Relaxed structures: TaWS2Se2

In TaWS2Se2, every Ta atom was replaced by V, Nb, Mo or Re. Each began in the structure of TaWS2Se2, and the atoms and the lattice relaxed within its symmetry.

VWS2Se2 (P-6m2), held on the lattice of TaWS2Se2, spin-polarized, relaxed in PBE+D3(BJ) (GPAW):
{"group": "P-6m2", "cell": {"a": 3.29, "c": 12.322}, "sites": [["S", "2h", "1/3", "2/3", 0.3821], ["Se", "2i", "2/3", "1/3", 0.1366], ["V", "1f", "2/3", "1/3", 0.5], ["W", "1c", "1/3", "2/3", 0]]}
